Relaxed structures: PbAs2O6

Hydrostatic pressure was applied to PbAs2O6. The atoms and the lattice relaxed at each pressure.

PbAs2O6 (P-31m), at 2.5 GPa, relaxed in PBEsol (Quantum ESPRESSO):
{"group": "P-31m", "cell": {"a": 4.889, "c": 5.417}, "sites": [["As", "2d", "1/3", "2/3", 0.5], ["O", "6k", 0, 0.385, 0.3073], ["Pb", "1a", 0, 0, 0]]}

PbAs2O6 (P-31m), at 5 GPa, relaxed in PBEsol (Quantum ESPRESSO):
{"group": "P-31m", "cell": {"a": 4.871, "c": 5.355}, "sites": [["As", "2d", "1/3", "2/3", 0.5], ["O", "6k", 0, 0.3853, 0.3053], ["Pb", "1a", 0, 0, 0]]}

PbAs2O6 (P-31m), at 10 GPa, relaxed in PBEsol (Quantum ESPRESSO):
{"group": "P-31m", "cell": {"a": 4.841, "c": 5.243}, "sites": [["As", "2d", "1/3", "2/3", 0.5], ["O", "6k", 0, 0.3864, 0.3014], ["Pb", "1a", 0, 0, 0]]}
